Relaxed structures: MgZnO2

In MgZnO2, every Zn atom was replaced by Cu, Sn or Hg. Each began in the structure of MgZnO2, and the atoms and the lattice relaxed within its symmetry.

MgZnO2 (P-4m2), relaxed in PBEsol (Quantum ESPRESSO):
{"group": "P-4m2", "cell": {"a": 3.251, "c": 4.486}, "sites": [["Mg", "1a", 0, 0, 0], ["O", "2g", 0, 0.5, 0.2476], ["Zn", "1c", 0.5, 0.5, 0.5]]}

MgSnO2 (P-4m2), unstable to distortion according to a learned potential, relaxed in PBEsol (Quantum ESPRESSO):
{"group": "P-4m2", "cell": {"a": 3.408, "c": 5.26}, "sites": [["Mg", "1a", 0, 0, 0], ["O", "2g", 0, 0.5, 0.2014], ["Sn", "1c", 0.5, 0.5, 0.5]]}

MgHgO2 (P-4m2), relaxed in PBEsol (Quantum ESPRESSO):
{"group": "P-4m2", "cell": {"a": 3.406, "c": 4.988}, "sites": [["Hg", "1c", 0.5, 0.5, 0.5], ["Mg", "1a", 0, 0, 0], ["O", "2g", 0, 0.5, 0.2028]]}

MgSnO2 (P-4m2), held on the lattice of MgZnO2, relaxed in PBEsol (Quantum ESPRESSO):
{"group": "P-4m2", "cell": {"a": 3.251, "c": 4.486}, "sites": [["Mg", "1a", 0, 0, 0], ["O", "2g", 0, 0.5, 0.1915], ["Sn", "1c", 0.5, 0.5, 0.5]]}
